Relaxed structures: ZrCoBi

Superlattices of ZrCoBi and ZrCoSb were built with (001) interfaces. Each has n planes of Bi and then n of Sb, and n was varied. Each stands free: its atoms and lattice relaxed, so the two kinds of layer share one in-plane lattice. The two pure crystals are given unstrained, in the same structure.

ZrCoBi (F-43m), relaxed in vdW-DF2 (VASP):
{"group": "F-43m", "cell": {"a": 6.39}, "sites": [["Bi", "4b", 0, 0, 0.5], ["Co", "4c", 0.25, 0.25, 0.25], ["Zr", "4a", 0, 0, 0]]}

ZrCoBi (F-43m), relaxed in PBEsol+U (VASP):
{"group": "F-43m", "cell": {"a": 6.097}, "sites": [["Bi", "4b", 0, 0, 0.5], ["Co", "4c", 0.25, 0.25, 0.25], ["Zr", "4a", 0, 0, 0]]}

ZrCoBi (F-43m), relaxed in r2SCAN+SOC (our DFT code):
{"group": "F-43m", "cell": {"a": 6.18}, "sites": [["Bi", "4b", 0, 0, 0.5], ["Co", "4c", 0.25, 0.25, 0.25], ["Zr", "4a", 0, 0, 0]]}

ZrCoBi (F-43m), relaxed in optB88-vdW (SIESTA):
{"group": "F-43m", "cell": {"a": 6.218}, "sites": [["Bi", "4b", 0, 0, 0.5], ["Co", "4c", 0.25, 0.25, 0.25], ["Zr", "4a", 0, 0, 0]]}

Zr2Co2BiSb (P-4m2), 1 + 1 superlattice, relaxed in PBEsol (our DFT code):
{"group": "P-4m2", "cell": {"a": 4.299, "c": 6.082}, "sites": [["Bi", "1d", 0, 0, 0.5], ["Co", "2g", 0, 0.5, 0.7565], ["Sb", "1b", 0.5, 0.5, 0], ["Zr", "1a", 0, 0, 0], ["Zr", "1c", 0.5, 0.5, 0.5]]}

Zr2Co2BiSb (P-4m2), 1 + 1 superlattice, relaxed in vdW-DF2 (VASP):
{"group": "P-4m2", "cell": {"a": 4.468, "c": 6.321}, "sites": [["Bi", "1d", 0, 0, 0.5], ["Co", "2g", 0, 0.5, 0.7573], ["Sb", "1b", 0.5, 0.5, 0], ["Zr", "1a", 0, 0, 0], ["Zr", "1c", 0.5, 0.5, 0.5]]}

Zr2Co2BiSb (P-4m2), 1 + 1 superlattice, relaxed in PBEsol+U (VASP):
{"group": "P-4m2", "cell": {"a": 4.268, "c": 6.038}, "sites": [["Bi", "1d", 0, 0, 0.5], ["Co", "2g", 0, 0.5, 0.7572], ["Sb", "1b", 0.5, 0.5, 0], ["Zr", "1a", 0, 0, 0], ["Zr", "1c", 0.5, 0.5, 0.5]]}

Zr2Co2BiSb (P-4m2), 1 + 1 superlattice, relaxed in r2SCAN+SOC (our DFT code):
{"group": "P-4m2", "cell": {"a": 4.328, "c": 6.123}, "sites": [["Bi", "1d", 0, 0, 0.5], ["Co", "2g", 0, 0.5, 0.7566], ["Sb", "1b", 0.5, 0.5, 0], ["Zr", "1a", 0, 0, 0], ["Zr", "1c", 0.5, 0.5, 0.5]]}

Zr2Co2BiSb (P-4m2), 1 + 1 superlattice, relaxed in optB88-vdW (SIESTA):
{"group": "P-4m2", "cell": {"a": 4.353, "c": 6.158}, "sites": [["Bi", "1d", 0, 0, 0.5], ["Co", "2g", 0, 0.5, 0.757], ["Sb", "1b", 0.5, 0.5, 0], ["Zr", "1a", 0, 0, 0], ["Zr", "1c", 0.5, 0.5, 0.5]]}

Zr2Co2BiSb (P-4m2), 2 + 2 superlattice, relaxed in r2SCAN (our DFT code):
{"group": "P-4m2", "cell": {"a": 4.33, "c": 12.251}, "sites": [["Bi", "2g", 0, 0.5, 0.3743], ["Co", "1a", 0, 0, 0], ["Co", "1d", 0, 0, 0.5], ["Co", "2f", 0.5, 0.5, 0.2447], ["Sb", "2g", 0, 0.5, 0.8757], ["Zr", "2g", 0, 0.5, 0.122], ["Zr", "2g", 0, 0.5, 0.6281]]}

Zr2Co2BiSb (P-4m2), 2 + 2 superlattice, relaxed in PBEsol (our DFT code):
{"group": "P-4m2", "cell": {"a": 4.299, "c": 12.163}, "sites": [["Bi", "2g", 0, 0.5, 0.3742], ["Co", "1a", 0, 0, 0], ["Co", "1d", 0, 0, 0.5], ["Co", "2f", 0.5, 0.5, 0.2447], ["Sb", "2g", 0, 0.5, 0.8758], ["Zr", "2g", 0, 0.5, 0.122], ["Zr", "2g", 0, 0.5, 0.6281]]}

Zr2Co2BiSb (P-4m2), 2 + 2 superlattice, relaxed in vdW-DF2 (VASP):
{"group": "P-4m2", "cell": {"a": 4.468, "c": 12.641}, "sites": [["Bi", "2g", 0, 0.5, 0.3741], ["Co", "1a", 0, 0, 0], ["Co", "1d", 0, 0, 0.5], ["Co", "2f", 0.5, 0.5, 0.2439], ["Sb", "2g", 0, 0.5, 0.8759], ["Zr", "2g", 0, 0.5, 0.1215], ["Zr", "2g", 0, 0.5, 0.6287]]}

Zr2Co2BiSb (P-4m2), 2 + 2 superlattice, relaxed in PBEsol+U (VASP):
{"group": "P-4m2", "cell": {"a": 4.269, "c": 12.076}, "sites": [["Bi", "2g", 0, 0.5, 0.3744], ["Co", "1a", 0, 0, 0], ["Co", "1d", 0, 0, 0.5], ["Co", "2f", 0.5, 0.5, 0.2444], ["Sb", "2g", 0, 0.5, 0.8757], ["Zr", "2g", 0, 0.5, 0.1219], ["Zr", "2g", 0, 0.5, 0.6284]]}

Zr2Co2BiSb (P-4m2), 2 + 2 superlattice, relaxed in optB88-vdW (SIESTA):
{"group": "P-4m2", "cell": {"a": 4.353, "c": 12.315}, "sites": [["Bi", "2g", 0, 0.5, 0.3742], ["Co", "1a", 0, 0, 0], ["Co", "1d", 0, 0, 0.5], ["Co", "2f", 0.5, 0.5, 0.2444], ["Sb", "2g", 0, 0.5, 0.8759], ["Zr", "2g", 0, 0.5, 0.1219], ["Zr", "2g", 0, 0.5, 0.6283]]}

ZrCoSb (F-43m), relaxed in r2SCAN (our DFT code):
{"group": "F-43m", "cell": {"a": 6.066}, "sites": [["Co", "4c", 0.25, 0.25, 0.25], ["Sb", "4b", 0, 0, 0.5], ["Zr", "4a", 0, 0, 0]]}

ZrCoSb (F-43m), relaxed in vdW-DF2 (VASP):
{"group": "F-43m", "cell": {"a": 6.249}, "sites": [["Co", "4c", 0.25, 0.25, 0.25], ["Sb", "4b", 0, 0, 0.5], ["Zr", "4a", 0, 0, 0]]}

ZrCoSb (F-43m), relaxed in PBEsol+U (VASP):
{"group": "F-43m", "cell": {"a": 5.977}, "sites": [["Co", "4c", 0.25, 0.25, 0.25], ["Sb", "4b", 0, 0, 0.5], ["Zr", "4a", 0, 0, 0]]}

ZrCoSb (F-43m), relaxed in r2SCAN+SOC (our DFT code):
{"group": "F-43m", "cell": {"a": 6.065}, "sites": [["Co", "4c", 0.25, 0.25, 0.25], ["Sb", "4b", 0, 0, 0.5], ["Zr", "4a", 0, 0, 0]]}

ZrCoSb (F-43m), relaxed in optB88-vdW (SIESTA):
{"group": "F-43m", "cell": {"a": 6.096}, "sites": [["Co", "4c", 0.25, 0.25, 0.25], ["Sb", "4b", 0, 0, 0.5], ["Zr", "4a", 0, 0, 0]]}
